Relaxed structures: CsLuTe2

Films of CsLuTe2 with (11-20) faces were cut to different thicknesses. Each has the bulk's composition, and bare surfaces. Indices refer to the conventional cell of the ordered crystal (P63/mmc). The in-plane lattice was held at the bulk's, and all atoms relaxed.

The (11-20) surface of CsLuTe2 (P63/mmc), 4.4 Å film, relaxed in HSE06:
16
Lattice="17.7309 0 0 0 7.747 0 0 0 15.1965" pbc="T T F"
Cs 13.298 0.913 6.129
Cs 4.433 6.834 6.129
Te 1.737 1.895 6.287
Te 7.129 1.895 6.287
Te 10.602 5.852 6.287
Te 15.994 5.852 6.287
Lu 0 3.873 7.534
Lu 8.865 3.873 7.534
Lu 0 0 7.662
Lu 8.865 0 7.662
Te 10.602 1.978 8.91
Te 15.994 1.978 8.91
Te 1.737 5.769 8.91
Te 7.129 5.769 8.91
Cs 4.433 2.96 9.067
Cs 13.298 4.787 9.067

The (11-20) surface of CsLuTe2 (P63/mmc), 4.4 Å film, relaxed in PBEsol:
16
Lattice="17.4666 0 0 0 7.6063 0 0 0 15.1965" pbc="T T F"
Cs 13.1 0.933 6.166
Cs 4.367 6.674 6.166
Te 1.738 1.857 6.301
Te 6.995 1.857 6.301
Te 10.471 5.749 6.301
Te 15.728 5.749 6.301
Lu 0 3.803 7.531
Lu 8.733 3.803 7.531
Lu 0 0 7.666
Lu 8.733 0 7.666
Te 10.471 1.946 8.895
Te 15.728 1.946 8.895
Te 1.738 5.66 8.895
Te 6.995 5.66 8.895
Cs 4.367 2.871 9.031
Cs 13.1 4.736 9.031

The (11-20) surface of CsLuTe2 (P63/mmc), 4.4 Å film, relaxed in r2SCAN:
16
Lattice="17.7699 0 0 0 7.7265 0 0 0 15.1965" pbc="T T F"
Cs 13.327 0.948 6.12
Cs 4.442 6.778 6.12
Te 1.73 1.893 6.284
Te 7.155 1.893 6.284
Te 10.615 5.833 6.284
Te 16.04 5.833 6.284
Lu 0 3.863 7.541
Lu 8.885 3.863 7.541
Lu 0 0 7.656
Lu 8.885 0 7.656
Te 10.615 1.97 8.913
Te 16.04 1.97 8.913
Te 1.73 5.757 8.913
Te 7.155 5.757 8.913
Cs 4.442 2.915 9.076
Cs 13.327 4.812 9.076

The (11-20) surface of CsLuTe2 (P63/mmc), 6.6 Å film, relaxed in HSE06:
24
Lattice="17.7309 0 0 0 7.747 0 0 0 17.393" pbc="T T F"
Cs 13.298 0.852 5.806
Cs 4.433 6.895 5.806
Te 1.49 1.494 6.361
Te 7.375 1.494 6.361
Te 10.355 6.253 6.361
Te 16.241 6.253 6.361
Lu 0 3.873 6.927
Lu 8.865 3.873 6.927
Lu 0 0 8.696
Lu 8.865 0 8.696
Te 10.764 2.422 8.696
Te 15.833 2.422 8.696
Cs 4.433 2.512 8.696
Cs 13.298 5.235 8.696
Te 1.898 5.325 8.696
Te 6.967 5.325 8.696
Lu 0 3.873 10.466
Lu 8.865 3.873 10.466
Te 1.49 1.494 11.032
Te 7.375 1.494 11.032
Te 10.355 6.253 11.032
Te 16.241 6.253 11.032
Cs 13.298 0.852 11.587
Cs 4.433 6.895 11.587

The (11-20) surface of CsLuTe2 (P63/mmc), 6.6 Å film, relaxed in PBEsol:
24
Lattice="17.4666 0 0 0 7.6063 0 0 0 17.393" pbc="T T F"
Cs 13.1 0.899 5.905
Cs 4.367 6.707 5.905
Te 1.479 1.445 6.398
Te 7.254 1.445 6.398
Te 10.212 6.161 6.398
Te 15.988 6.161 6.398
Lu 0 3.803 6.958
Lu 8.733 3.803 6.958
Lu 0 0 8.696
Lu 8.733 0 8.696
Cs 4.367 2.435 8.696
Te 10.633 2.378 8.696
Te 15.567 2.378 8.696
Te 1.899 5.228 8.696
Te 6.834 5.228 8.696
Cs 13.1 5.172 8.696
Lu 0 3.803 10.435
Lu 8.733 3.803 10.435
Te 1.479 1.445 10.995
Te 7.254 1.445 10.995
Te 10.212 6.161 10.995
Te 15.988 6.161 10.995
Cs 13.1 0.899 11.488
Cs 4.367 6.707 11.488

The (11-20) surface of CsLuTe2 (P63/mmc), 6.6 Å film, relaxed in r2SCAN:
24
Lattice="17.7699 0 0 0 7.7265 0 0 0 17.393" pbc="T T F"
Cs 13.327 0.906 5.832
Cs 4.442 6.821 5.832
Te 1.488 1.492 6.364
Te 7.396 1.492 6.364
Te 10.373 6.234 6.364
Te 16.281 6.234 6.364
Lu 0 3.863 6.938
Lu 8.885 3.863 6.938
Lu 0 0 8.696
Lu 8.885 0 8.696
Te 10.785 2.414 8.696
Te 15.87 2.414 8.696
Cs 4.442 2.476 8.696
Te 1.9 5.312 8.696
Te 6.985 5.312 8.696
Cs 13.327 5.251 8.696
Lu 0 3.863 10.455
Lu 8.885 3.863 10.455
Te 1.488 1.492 11.029
Te 7.396 1.492 11.029
Te 10.373 6.234 11.029
Te 16.281 6.234 11.029
Cs 13.327 0.906 11.561
Cs 4.442 6.821 11.561

The (11-20) surface of CsLuTe2 (P63/mmc), 8.8 Å film, relaxed in HSE06:
32
Lattice="17.7309 0 0 0 7.747 0 0 0 19.5895" pbc="T T F"
Cs 13.298 0.913 5.93
Cs 4.433 6.834 5.93
Te 1.459 1.565 6.223
Te 7.407 1.565 6.223
Te 10.324 6.181 6.223
Te 16.272 6.181 6.223
Lu 0 3.873 7.168
Lu 8.865 3.873 7.168
Lu 0 0 8.347
Lu 8.865 0 8.347
Cs 4.433 2.697 8.31
Cs 13.298 5.05 8.31
Te 10.659 2.416 8.894
Te 15.938 2.416 8.894
Te 1.793 5.331 8.894
Te 7.072 5.331 8.894
Te 1.793 1.458 10.696
Te 7.072 1.458 10.696
Te 10.659 6.289 10.696
Te 15.938 6.289 10.696
Lu 0 3.873 11.242
Lu 8.865 3.873 11.242
Cs 13.298 1.177 11.279
Cs 4.433 6.57 11.279
Lu 0 0 12.422
Lu 8.865 0 12.422
Te 10.324 2.308 13.366
Te 16.272 2.308 13.366
Te 1.459 5.439 13.366
Te 7.407 5.439 13.366
Cs 4.433 2.961 13.659
Cs 13.298 4.786 13.659

The (11-20) surface of CsLuTe2 (P63/mmc), 8.8 Å film, relaxed in PBEsol:
32
Lattice="17.4666 0 0 0 7.6063 0 0 0 19.5895" pbc="T T F"
Cs 13.1 0.948 6.089
Cs 4.367 6.658 6.089
Te 1.448 1.52 6.281
Te 7.285 1.52 6.281
Te 10.181 6.086 6.281
Te 16.019 6.086 6.281
Lu 0 3.803 7.21
Lu 8.733 3.803 7.21
Cs 4.367 2.632 8.322
Cs 13.1 4.974 8.322
Lu 0 0 8.387
Lu 8.733 0 8.387
Te 10.52 2.381 8.926
Te 15.68 2.381 8.926
Te 1.786 5.225 8.926
Te 6.947 5.225 8.926
Te 1.786 1.422 10.664
Te 6.947 1.422 10.664
Te 10.52 6.184 10.664
Te 15.68 6.184 10.664
Lu 0 3.803 11.203
Lu 8.733 3.803 11.203
Cs 13.1 1.171 11.268
Cs 4.367 6.435 11.268
Lu 0 0 12.379
Lu 8.733 0 12.379
Te 10.181 2.283 13.308
Te 16.019 2.283 13.308
Te 1.448 5.323 13.308
Te 7.285 5.323 13.308
Cs 4.367 2.855 13.5
Cs 13.1 4.751 13.5

The (11-20) surface of CsLuTe2 (P63/mmc), 8.8 Å film, relaxed in r2SCAN:
32
Lattice="17.7699 0 0 0 7.7265 0 0 0 19.5895" pbc="T T F"
Cs 13.327 0.962 5.973
Cs 4.442 6.764 5.973
Te 1.456 1.562 6.229
Te 7.429 1.562 6.229
Te 10.341 6.164 6.229
Te 16.314 6.164 6.229
Lu 0 3.863 7.172
Lu 8.885 3.863 7.172
Lu 0 0 8.343
Lu 8.885 0 8.343
Cs 4.442 2.668 8.313
Cs 13.327 5.058 8.313
Te 10.679 2.41 8.886
Te 15.975 2.41 8.886
Te 1.794 5.317 8.886
Te 7.091 5.317 8.886
Te 1.794 1.453 10.704
Te 7.091 1.453 10.704
Te 10.679 6.273 10.704
Te 15.975 6.273 10.704
Lu 0 3.863 11.246
Lu 8.885 3.863 11.246
Cs 13.327 1.195 11.276
Cs 4.442 6.532 11.276
Lu 0 0 12.418
Lu 8.885 0 12.418
Te 10.341 2.301 13.36
Te 16.314 2.301 13.36
Te 1.456 5.425 13.36
Te 7.429 5.425 13.36
Cs 4.442 2.901 13.617
Cs 13.327 4.826 13.617

The (11-20) surface of CsLuTe2 (P63/mmc), 11.0 Å film, relaxed in HSE06:
40
Lattice="17.7309 0 0 0 7.747 0 0 0 21.786" pbc="T T F"
Cs 13.298 0.907 5.772
Cs 4.433 6.839 5.772
Te 1.504 1.512 6.287
Te 7.361 1.512 6.287
Te 10.37 6.235 6.287
Te 16.227 6.235 6.287
Lu 0 3.873 6.979
Lu 8.865 3.873 6.979
Lu 0 0 8.518
Lu 8.865 0 8.518
Cs 4.433 2.558 8.512
Cs 13.298 5.189 8.512
Te 10.667 2.483 8.753
Te 15.929 2.483 8.753
Te 1.802 5.264 8.753
Te 7.064 5.264 8.753
Cs 13.298 1.072 10.893
Te 1.591 1.307 10.893
Te 7.275 1.307 10.893
Lu 0 3.873 10.893
Lu 8.865 3.873 10.893
Te 10.456 6.44 10.893
Te 16.14 6.44 10.893
Cs 4.433 6.675 10.893
Te 10.667 2.483 13.033
Te 15.929 2.483 13.033
Te 1.802 5.264 13.033
Te 7.064 5.264 13.033
Lu 0 0 13.268
Lu 8.865 0 13.268
Cs 4.433 2.558 13.274
Cs 13.298 5.189 13.274
Lu 0 3.873 14.806
Lu 8.865 3.873 14.806
Te 1.504 1.512 15.499
Te 7.361 1.512 15.499
Te 10.37 6.235 15.499
Te 16.227 6.235 15.499
Cs 13.298 0.907 16.014
Cs 4.433 6.839 16.014

The (11-20) surface of CsLuTe2 (P63/mmc), 11.0 Å film, relaxed in PBEsol:
40
Lattice="17.4666 0 0 0 7.6063 0 0 0 21.786" pbc="T T F"
Cs 13.1 0.965 5.948
Cs 4.367 6.641 5.948
Te 1.499 1.467 6.365
Te 7.234 1.467 6.365
Te 10.232 6.139 6.365
Te 15.968 6.139 6.365
Lu 0 3.803 7.037
Lu 8.733 3.803 7.037
Lu 0 0 8.559
Lu 8.733 0 8.559
Cs 4.367 2.489 8.567
Cs 13.1 5.117 8.567
Te 10.527 2.443 8.796
Te 15.673 2.443 8.796
Te 1.794 5.163 8.796
Te 6.94 5.163 8.796
Cs 13.1 1.052 10.893
Te 1.582 1.274 10.893
Te 7.152 1.274 10.893
Lu 0 3.803 10.893
Lu 8.733 3.803 10.893
Te 10.315 6.332 10.893
Te 15.885 6.332 10.893
Cs 4.367 6.555 10.893
Te 10.527 2.443 12.99
Te 15.673 2.443 12.99
Te 1.794 5.163 12.99
Te 6.94 5.163 12.99
Lu 0 0 13.227
Lu 8.733 0 13.227
Cs 4.367 2.489 13.219
Cs 13.1 5.117 13.219
Lu 0 3.803 14.749
Lu 8.733 3.803 14.749
Te 1.499 1.467 15.421
Te 7.234 1.467 15.421
Te 10.232 6.139 15.421
Te 15.968 6.139 15.421
Cs 13.1 0.965 15.838
Cs 4.367 6.641 15.838

The (11-20) surface of CsLuTe2 (P63/mmc), 11.0 Å film, relaxed in r2SCAN:
40
Lattice="17.7699 0 0 0 7.7265 0 0 0 21.786" pbc="T T F"
Cs 13.327 0.971 5.826
Cs 4.442 6.755 5.826
Te 1.505 1.51 6.297
Te 7.38 1.51 6.297
Te 10.39 6.217 6.297
Te 16.265 6.217 6.297
Lu 0 3.863 6.989
Lu 8.885 3.863 6.989
Lu 0 0 8.516
Lu 8.885 0 8.516
Cs 4.442 2.531 8.529
Cs 13.327 5.196 8.529
Te 10.686 2.479 8.754
Te 15.969 2.479 8.754
Te 1.801 5.248 8.754
Te 7.084 5.248 8.754
Cs 13.327 1.067 10.893
Te 1.587 1.304 10.893
Te 7.298 1.304 10.893
Lu 0 3.863 10.893
Lu 8.885 3.863 10.893
Te 10.472 6.422 10.893
Te 16.183 6.422 10.893
Cs 4.442 6.659 10.893
Te 10.686 2.479 13.032
Te 15.969 2.479 13.032
Te 1.801 5.248 13.032
Te 7.084 5.248 13.032
Lu 0 0 13.269
Lu 8.885 0 13.269
Cs 4.442 2.531 13.257
Cs 13.327 5.196 13.257
Lu 0 3.863 14.797
Lu 8.885 3.863 14.797
Te 1.505 1.51 15.489
Te 7.38 1.51 15.489
Te 10.39 6.217 15.489
Te 16.265 6.217 15.489
Cs 13.327 0.971 15.96
Cs 4.442 6.755 15.96
